Relaxed structures: F

Hydrostatic pressure was applied to F. The atoms and the lattice relaxed at each pressure.

F (P63/m), relaxed in HSE06+D3 (VASP) (doubtful: two programs disagree under rVV10):
{"group": "P6_3/m", "cell": {"a": 8.802, "c": 3.138}, "sites": [["F", "6h", 0.1263, 0.4719, 0.25], ["F", "6h", 0.1623, 0.3351, 0.25]]}

F (P63/m), relaxed in rVV10 (our DFT code) (doubtful: two programs disagree under rVV10):
{"group": "P6_3/m", "cell": {"a": 8.497, "c": 3.08}, "sites": [["F", "6h", 0.1191, 0.4762, 0.25], ["F", "6h", 0.1654, 0.3355, 0.25]]}

F (P63/m), relaxed in r2SCAN+D3(BJ) (our DFT code) (doubtful: two programs disagree under rVV10):
{"group": "P6_3/m", "cell": {"a": 8.534, "c": 3.076}, "sites": [["F", "6h", 0.1227, 0.4749, 0.25], ["F", "6h", 0.1698, 0.3397, 0.25]]}

F (P63/m), relaxed in PBEsol+D3(BJ) (GPAW):
{"group": "P6_3/m", "cell": {"a": 8.542, "c": 3.25}, "sites": [["F", "6h", 0.1165, 0.4705, 0.25], ["F", "6h", 0.1593, 0.332, 0.25]]}

F (P63/m), relaxed in LDA (SIESTA):
{"group": "P6_3/m", "cell": {"a": 7.639, "c": 2.669}, "sites": [["F", "6h", 0.1261, 0.486, 0.25], ["F", "6h", 0.1562, 0.8262, 0.25]]}

F (P63/m), at 1 GPa, relaxed in HSE06+D3 (VASP) (doubtful: the pseudopotential, basis or grid may have caused an error):
{"group": "P6_3/m", "cell": {"a": 8.419, "c": 3.001}, "sites": [["F", "6h", 0.1278, 0.4745, 0.25], ["F", "6h", 0.1637, 0.3305, 0.25]]}

F (P63/m), at 1 GPa, relaxed in rVV10 (our DFT code):
{"group": "P6_3/m", "cell": {"a": 8.191, "c": 2.947}, "sites": [["F", "6h", 0.1225, 0.4781, 0.25], ["F", "6h", 0.1632, 0.8349, 0.25]]}

F (P63/m), at 1 GPa, relaxed in r2SCAN+D3(BJ) (our DFT code):
{"group": "P6_3/m", "cell": {"a": 8.199, "c": 2.934}, "sites": [["F", "6h", 0.1255, 0.4771, 0.25], ["F", "6h", 0.1633, 0.8301, 0.25]]}

F (P63/m), at 1 GPa, relaxed in PBEsol+D3(BJ) (GPAW):
{"group": "P6_3/m", "cell": {"a": 8.192, "c": 3.033}, "sites": [["F", "6h", 0.1207, 0.4742, 0.25], ["F", "6h", 0.1623, 0.3276, 0.25]]}

F (P63/m), at 1 GPa, relaxed in LDA (SIESTA):
{"group": "P6_3/m", "cell": {"a": 7.554, "c": 2.647}, "sites": [["F", "6h", 0.1262, 0.4858, 0.25], ["F", "6h", 0.1544, 0.8278, 0.25]]}

F (P63/m), at 2 GPa, relaxed in HSE06+D3 (VASP) (doubtful: the pseudopotential, basis or grid may have caused an error):
{"group": "P6_3/m", "cell": {"a": 8.209, "c": 2.917}, "sites": [["F", "6h", 0.1289, 0.4762, 0.25], ["F", "6h", 0.1634, 0.8357, 0.25]]}

F (P63/m), at 2 GPa, relaxed in rVV10 (our DFT code):
{"group": "P6_3/m", "cell": {"a": 8.031, "c": 2.875}, "sites": [["F", "6h", 0.1242, 0.4796, 0.25], ["F", "6h", 0.1597, 0.8343, 0.25]]}

F (P63/m), at 2 GPa, relaxed in r2SCAN+D3(BJ) (our DFT code):
{"group": "P6_3/m", "cell": {"a": 8.023, "c": 2.859}, "sites": [["F", "6h", 0.1267, 0.4783, 0.25], ["F", "6h", 0.1598, 0.8298, 0.25]]}

F (P63/m), at 2 GPa, relaxed in PBEsol+D3(BJ) (GPAW):
{"group": "P6_3/m", "cell": {"a": 8.011, "c": 2.916}, "sites": [["F", "6h", 0.1231, 0.4765, 0.25], ["F", "6h", 0.1616, 0.836, 0.25]]}

F (P63/m), at 2 GPa, relaxed in LDA (SIESTA):
{"group": "P6_3/m", "cell": {"a": 7.497, "c": 2.623}, "sites": [["F", "6h", 0.1268, 0.4859, 0.25], ["F", "6h", 0.1528, 0.8282, 0.25]]}

F (P63/m), at 4 GPa, relaxed in HSE06+D3 (VASP) (doubtful: two programs disagree under rVV10):
{"group": "P6_3/m", "cell": {"a": 7.946, "c": 2.813}, "sites": [["F", "6h", 0.1301, 0.4785, 0.25], ["F", "6h", 0.1588, 0.834, 0.25]]}

F (P63/m), at 4 GPa, relaxed in rVV10 (our DFT code) (doubtful: two programs disagree under rVV10):
{"group": "P6_3/m", "cell": {"a": 7.824, "c": 2.786}, "sites": [["F", "6h", 0.1261, 0.4814, 0.25], ["F", "6h", 0.1553, 0.8337, 0.25]]}

F (P63/m), at 4 GPa, relaxed in r2SCAN+D3(BJ) (our DFT code) (doubtful: two programs disagree under rVV10):
{"group": "P6_3/m", "cell": {"a": 7.805, "c": 2.767}, "sites": [["F", "6h", 0.1281, 0.4802, 0.25], ["F", "6h", 0.1557, 0.8292, 0.25]]}

F (P63/m), at 4 GPa, relaxed in PBEsol+D3(BJ) (GPAW):
{"group": "P6_3/m", "cell": {"a": 7.782, "c": 2.804}, "sites": [["F", "6h", 0.1251, 0.4792, 0.25], ["F", "6h", 0.157, 0.834, 0.25]]}

F (P63/m), at 4 GPa, relaxed in LDA (SIESTA):
{"group": "P6_3/m", "cell": {"a": 7.399, "c": 2.592}, "sites": [["F", "6h", 0.1275, 0.4863, 0.25], ["F", "6h", 0.1503, 0.8287, 0.25]]}
